Relaxed structures: Zn3Se2S

The amount of Sb in Zn3Se2S was varied, by putting it in place of one Se atom in cells of 30 and 12 atoms. In each cell the atoms and the lattice relaxed.

Sb substituting for Se in Zn3Se2S (Imm2), 10% Sb, relaxed in PBE (VASP):
30
Lattice="2.8613 0.0071 -8.4819 2.8633 -8.4835 0.0078 -5.6832 -5.636 -5.6368" pbc="T T T"
S -1.409 -4.241 -12.679
Se -1.41 -9.863 -12.643
Zn 0.122 -11.289 -11.29
Zn -0.021 -5.588 -11.331
Se -1.387 -12.7 -9.887
S 1.491 -9.89 -9.922
Se -1.394 -7.052 -9.867
Se 1.457 -4.213 -9.887
Zn 0.196 -8.455 -8.516
Zn -0.028 -2.764 -8.527
Zn -2.878 -5.687 -8.41
Zn 2.844 -5.664 -8.415
S 1.487 -7.044 -7.063
Se -1.371 -4.267 -7.054
Se 1.449 -1.401 -7.076
Sb -1.386 -9.863 -7.044
S -4.303 -6.993 -7.039
Zn -2.962 -8.374 -5.667
Zn 2.836 -8.439 -5.715
Zn 0.109 -5.68 -5.671
Zn -5.62 -5.606 -5.631
Zn 2.793 -2.873 -5.569
Zn 0.033 -11.42 -5.548
Se 1.49 -9.899 -4.216
Se -1.4 -7.038 -4.226
S 1.379 -4.234 -4.248
Zn 2.732 -5.643 -2.935
Zn -0.019 -8.542 -2.804
Zn 0.1 -2.813 -2.797
Se 1.409 -7.075 -1.4

Sb substituting for Se in Zn3Se2S (Imm2), 25% Sb, relaxed in PBE (VASP):
12
Lattice="5.8858 -2.736 -2.7294 -5.8936 -2.7376 -2.7434 2.9384 2.9579 -5.69" pbc="T T T"
S 4.423 -1.16 -9.791
Sb 1.565 -1.226 -6.978
Zn 5.682 0.201 -5.688
Zn -0.205 0.217 -5.643
Zn 2.907 -2.794 -5.435
Se 1.497 1.531 -4.265
Se -1.433 -1.312 -4.166
Se 4.445 -1.335 -4.143
Zn -5.798 -2.718 -2.751
Zn 0.113 -2.698 -2.785
Zn 2.912 0.035 -2.754
S 1.489 -1.319 -1.411
